Computed properties of TaRu2Cu (I-4m2)

TaRu2Cu was derived from TaRu2Pt (I-4m2) by replacing Pt by Cu.

Method
Our DFT code relaxed the cell in r2SCAN, with our DFT code's soft PAW datasets, plane waves to 500 eV, Gaussian smearing of 0.1 eV. A copy was also relaxed with the hybrid HSE06 (our DFT code).

Computing times, on virtual CPUs of a shared Intel Xeon server
Method | k-points | One run
r2SCAN (our DFT code) | 12×12×12 | 2.2 min on 1 CPU
r2SCAN+rVV10 (our DFT code) | 12×12×12 | 81 s on 1 CPU
r2SCAN-L (VASP) | 12×12×12 | not given
HSE06 (our DFT code) | 10×10×10 | 1.9 min on 6 CPUs
One run is the wall time to compute the 4-atom cell from scratch, at fixed geometry with those k-points, plus any analysis of its bands, orbitals and charges, which differs between methods.

The plasma energy is the unscreened one, from the bands' slopes on the Fermi surface, which was sampled on a fine grid of its own, and not on the k-mesh. It is not the plasmon's energy, which is shifted by transitions between bands. Among metals that have been measured, Drude fits to optical data mostly come within 10% of such values for simple and noble metals. They are up to about 40% lower for transition metals and their compounds, and lower still for strongly correlated ones. The mean over directions is a root mean square. Spin-orbit coupling can matter with Ta: in tests on metals with 5d elements, it lowered the plasma energy by 5% typically and 17% at most. The product ρλ of resistivity and mean free path follows from the Fermi surface alone, which was sampled on a fine grid of its own, and not on the k-mesh. It assumes one mean free path λ for all electrons, and gives neither ρ nor λ by itself. The smaller it is, the less resistivity a thin film's or wire's surfaces add. As a guide to real films it is rough: among metals that have been measured, fits to resistivity against thickness match it for some, and are larger for most, at times tenfold. The mean over directions is a harmonic one. Spin-orbit coupling can matter with Ta: in tests on W and Pt, it raised ρλ by 10 to 25%. HSE06 tends to make a metal's bands too wide and its moments too large, so a GGA is often nearer to measurement.

Structure
The crystal is tetragonal (I-4m2). Its primitive cell in extended XYZ format, in Å:
4
Lattice="-1.8751 1.8751 4.0021 1.8751 -1.8751 4.0021 1.8751 1.8751 -4.0021" pbc="T T T"
Ru 0 0 4.002
Ru 1.875 0 2.001
Ta 0 0 0
Cu 0 1.875 2.001

Properties
Property | Method and value
Formation energy (eV/atom) | r2SCAN gives −0.053, HSE06 gives −0.068
Volume per atom (Å³) | r2SCAN gives 14.07, HSE06 gives 13.99
Drude plasma energy (mean over directions), in eV | r2SCAN gives 4.03
Resistivity times mean free path, ρλ (mean over directions), in 10⁻¹⁶ Ω m² | r2SCAN gives 9.7

It has no band gap in r2SCAN, and the states at the Fermi level are mainly Ru d. It has none in HSE06 either.

Stability
At 0 K, r2SCAN finds no imaginary vibration in a supercell of 500 atoms.